Computed properties of Ag2B2Se3S (P1)

Ag2B2Se3S was built from AgBS2 (C2/c) by replacing 75% of the S by Se in an ordered pattern.

The geometry is from r2SCAN (our DFT code, 500 eV cutoff). Single-point runs followed with G0W0@PBEsol (VASP). Values from PBEsol (our DFT code) follow a separate relaxation.

Computing times, on virtual CPUs of a shared AMD EPYC server
Method | k-points | One run
r2SCAN (our DFT code) | 5×5×5 | 1.9 min on 1 CPU
PBEsol (our DFT code) | 5×5×5 | 75 s on 1 CPU
G0W0@PBEsol (VASP) | 3×3×3 | not given
evGW0@PBEsol (VASP) | 3×3×3 | not given
One run is the wall time to compute the 8-atom cell from scratch, at fixed geometry with those k-points, plus any analysis of its bands, orbitals and charges, which differs between methods.

The G0W0@PBEsol k-mesh misses a band edge, which was reached by a step of 0.28 eV along the r2SCAN bands. The formation energy's elemental references include the S8 molecule.

Property | r2SCAN | G0W0@PBEsol | PBEsol
Band gap (eV) | 1.63 | 2.14 | 1.16
Formation energy (eV/atom) | −0.160 | n/a | −0.081
Volume per atom (Å³) | 21.38 | n/a | 20.42
Bulk modulus (GPa) | n/a | n/a | 25

In r2SCAN the gap is indirect; the valence edge is mainly Se p and Ag d. The self-consistent evGW0@PBEsol in the program VASP gives a band gap of 2.26 eV. AM05 in the program VASP has no result, as its relaxation didn't settle in 14 steps. Local-orbital LDA in the program SIESTA has no result, as its relaxation didn't settle in 14 steps.

At 0 K, r2SCAN finds no imaginary vibration at the zone centre, though PBEsol finds a vibration that is very soft or unstable.

The crystal is triclinic (P1). Its primitive cell in extended XYZ format, in Å:
8
Lattice="6.1082 0.0827 -0.1356 -0.9165 5.93 0.0063 -1.7547 -1.9564 4.7567" pbc="T T T"
B 2.201 2.475 1.082
B 1.206 1.554 3.512
Se 3.147 1.948 2.847
Se 0.277 2.066 1.741
Se 2.33 4.452 0.482
S 1 -0.236 4.176
Ag 5.238 -0.03 1.048
Ag -1.65 3.997 3.622